Relaxed structures: ZrTiMo2Si4

One point defect at a time was put into ZrTiMo2Si4: Si vacancy (next to 3 Mo, 6 Si, 2 Ti and 1 Zr); Ti vacancy; O interstitial. The perfect cell has 32 atoms. Its lattice was held, and the atoms relaxed.

ZrTiMo2Si4 (Pmm2), relaxed in r2SCAN (VASP):
{"group": "Pmm2", "cell": {"a": 3.047, "b": 7.873, "c": 5.26}, "sites": [["Mo", "1a", 0, 0, 0.9667], ["Mo", "1c", 0.5, 0, 0.4706], ["Si", "2g", 0, 0.2369, 0.623], ["Si", "2h", 0.5, 0.2309, 0.1434], ["Ti", "1d", 0.5, 0.5, 0.4671], ["Zr", "1b", 0, 0.5, 0.9688]]}

ZrTiMo2Si4 (Pmm2), relaxed in PBEsol (VASP):
{"group": "Pmm2", "cell": {"a": 2.987, "b": 7.973, "c": 5.168}, "sites": [["Mo", "1a", 0, 0, 0.9661], ["Mo", "1c", 0.5, 0, 0.4698], ["Si", "2g", 0, 0.2379, 0.6239], ["Si", "2h", 0.5, 0.2326, 0.1435], ["Ti", "1d", 0.5, 0.5, 0.4671], ["Zr", "1b", 0, 0.5, 0.9682]]}

A neutral Si vacancy (next to 3 Mo, 6 Si, 2 Ti and 1 Zr) in ZrTiMo2Si4 (Pmm2), 32-atom cell, relaxed in r2SCAN (VASP):
31
Lattice="-6.0936 0 -5.2604 6.0936 0 -5.2604 0 -7.8733 0" pbc="T T T"
Ti -1.694 -4.097 -8.098
Ti 1.695 -4.097 -8.098
Mo -1.557 -7.699 -7.947
Mo 1.558 -7.699 -7.947
Si -3.007 -1.869 -7.55
Si 3.007 -1.869 -7.55
Si 0 -5.876 -7.502
Si -3.212 -6.016 -6.992
Si 3.212 -6.016 -6.992
Mo 0 -7.665 -5.564
Zr 0 -4.115 -5.414
Zr -3.062 -3.659 -5.415
Zr 3.063 -3.659 -5.415
Mo -3.068 -0.295 -5.448
Mo 3.069 -0.295 -5.448
Si -4.416 -6.081 -4.62
Si -1.756 -6.074 -4.599
Si 1.756 -6.074 -4.599
Si 4.417 -6.081 -4.62
Si -1.254 -1.805 -4.534
Si 1.255 -1.805 -4.534
Si -4.765 -1.819 -4.21
Si 4.766 -1.819 -4.21
Mo -1.489 -7.849 -2.824
Mo 1.49 -7.849 -2.824
Ti -1.471 -3.981 -2.812
Ti 1.472 -3.981 -2.812
Si 0 -6.031 -1.98
Si 0 -1.853 -1.906
Mo 0 -7.857 -0.137
Zr 0 -4.006 -0.1

A neutral Si vacancy (next to 3 Mo, 6 Si, 2 Ti and 1 Zr) in ZrTiMo2Si4 (Pmm2), 32-atom cell, relaxed in PBEsol (VASP):
31
Lattice="-5.9734 0 -5.168 5.9734 0 -5.168 0 -7.9732 0" pbc="T T T"
Ti -1.577 -4.029 -7.932
Ti 1.578 -4.029 -7.932
Mo -1.486 -7.926 -7.839
Mo 1.487 -7.926 -7.839
Si 0 -5.986 -7.327
Si -2.963 -1.906 -7.321
Si 2.963 -1.906 -7.321
Si -3.043 -6.098 -6.934
Si 3.043 -6.098 -6.934
Mo 0 -7.822 -5.441
Zr 0 -4.073 -5.365
Zr -2.992 -3.807 -5.321
Zr 2.993 -3.807 -5.321
Mo -3.017 -0.19 -5.324
Mo 3.018 -0.19 -5.324
Si -1.625 -6.126 -4.487
Si 1.626 -6.126 -4.487
Si -1.289 -1.837 -4.463
Si 1.29 -1.837 -4.463
Si -4.324 -6.138 -4.436
Si 4.324 -6.138 -4.436
Si -4.661 -1.86 -4.282
Si 4.661 -1.86 -4.282
Mo -1.481 -7.971 -2.756
Mo 1.481 -7.971 -2.756
Ti -1.482 -4.01 -2.766
Ti 1.482 -4.01 -2.766
Si 0 -6.083 -2.035
Si 0 -1.905 -1.837
Mo 0 -7.877 -0.171
Zr 0 -4.127 -0.124

A neutral Ti vacancy in ZrTiMo2Si4 (Pmm2), 32-atom cell, relaxed in r2SCAN (VASP):
{"group": "Amm2", "cell": {"a": 7.873, "b": 12.187, "c": 10.521}, "sites": [["Mo", "2a", 0, 0, 0.3892], ["Mo", "2a", 0, 0, 0.8746], ["Mo", "4d", 0, 0.1211, 0.6524], ["Mo", "4d", 0, 0.1252, 0.1323], ["Mo", "4d", 0, 0.2343, 0.3954], ["Si", "4c", 0.2309, 0, 0.0368], ["Si", "4c", 0.2322, 0, 0.551], ["Si", "8f", 0.2334, 0.2402, 0.5577], ["Si", "8f", 0.2377, 0.1186, 0.2954], ["Si", "8f", 0.2393, 0.1414, 0.839], ["Ti", "2b", 0.5, 0, 0.3859], ["Ti", "4e", 0.5, 0.2347, 0.3922], ["Zr", "4e", 0.5, 0.1224, 0.1214], ["Zr", "4e", 0.5, 0.1231, 0.6577]]}

A neutral Ti vacancy in ZrTiMo2Si4 (Pmm2), 32-atom cell, relaxed in PBEsol (VASP):
{"group": "Amm2", "cell": {"a": 7.973, "b": 11.947, "c": 10.336}, "sites": [["Mo", "2a", 0, 0, 0.3914], ["Mo", "2a", 0, 0, 0.8889], ["Mo", "4d", 0, 0.1246, 0.6445], ["Mo", "4d", 0, 0.1257, 0.14], ["Mo", "4d", 0, 0.2471, 0.3892], ["Si", "4c", 0.2331, 0, 0.0492], ["Si", "4c", 0.2335, 0, 0.555], ["Si", "8f", 0.2338, 0.2459, 0.5506], ["Si", "8f", 0.2383, 0.1228, 0.3075], ["Si", "8f", 0.2424, 0.1236, 0.8243], ["Ti", "2b", 0.5, 0, 0.3902], ["Ti", "4e", 0.5, 0.2448, 0.3889], ["Zr", "4e", 0.5, 0.1227, 0.1328], ["Zr", "4e", 0.5, 0.1241, 0.6486]]}

A neutral O interstitial in ZrTiMo2Si4 (Pmm2), 32-atom cell, relaxed in r2SCAN (VASP):
33
Lattice="-6.0936 0 -5.2604 6.0936 0 -5.2604 0 -7.8733 0" pbc="T T T"
Mo -1.519 -7.842 -8.007
Mo 1.519 -7.842 -8.007
Ti -1.509 -3.921 -8.032
Ti 1.509 -3.921 -8.032
Si -3.096 -1.857 -7.551
Si 3.096 -1.857 -7.551
Si 0 -5.969 -7.383
Si 0 -1.825 -7.098
Si -3.018 -5.962 -7.019
Si 3.018 -5.962 -7.019
Mo -3.101 -0.253 -5.486
Mo 3.101 -0.253 -5.486
Mo 0 -7.726 -5.444
Zr 0 -4.041 -5.413
Zr -3.053 -3.647 -5.413
Zr 3.053 -3.647 -5.413
Si -1.715 -6.022 -4.704
Si 1.715 -6.022 -4.704
Si -4.297 -6.035 -4.469
Si 4.297 -6.035 -4.469
Si -4.807 -1.793 -4.423
Si -1.362 -1.773 -4.449
Si 1.362 -1.773 -4.449
Si 4.807 -1.793 -4.423
Mo -1.598 -7.708 -2.852
Mo 1.598 -7.708 -2.852
Ti -1.523 -4.083 -2.811
Ti 1.523 -4.083 -2.811
Si 0 -6.023 -2.066
O 0 -3.021 -1.885
Si 0 -1.361 -1.869
Mo 0 -7.629 -0.088
Zr 0 -4.202 -0.088

A neutral O interstitial in ZrTiMo2Si4 (Pmm2), 32-atom cell, relaxed in PBEsol (VASP):
33
Lattice="-5.9734 0 -5.168 5.9734 0 -5.168 0 -7.9732 0" pbc="T T T"
Mo -1.485 -7.955 -7.874
Mo 1.485 -7.955 -7.874
Ti -1.477 -3.952 -7.894
Ti 1.477 -3.952 -7.894
Si -3.033 -1.887 -7.356
Si 3.033 -1.887 -7.356
Si 0 -6.033 -7.26
Si 0 -1.86 -6.975
Si -2.939 -6.038 -6.924
Si 2.939 -6.038 -6.924
Mo 0 -7.835 -5.352
Mo -3.022 -0.188 -5.378
Mo 3.022 -0.188 -5.378
Zr 0 -4.068 -5.336
Zr -2.99 -3.76 -5.317
Zr 2.99 -3.76 -5.317
Si -1.643 -6.088 -4.582
Si 1.643 -6.088 -4.582
Si -4.244 -6.097 -4.381
Si 4.244 -6.097 -4.381
Si -4.678 -1.825 -4.373
Si -1.358 -1.807 -4.394
Si 1.358 -1.807 -4.394
Si 4.678 -1.825 -4.373
Mo -1.564 -7.829 -2.797
Mo 1.564 -7.829 -2.797
Ti -1.516 -4.12 -2.762
Ti 1.516 -4.12 -2.762
Si 0 -6.081 -2.036
O 0 -3.075 -1.893
Si 0 -1.411 -1.83
Mo 0 -7.742 -0.089
Zr 0 -4.218 -0.096
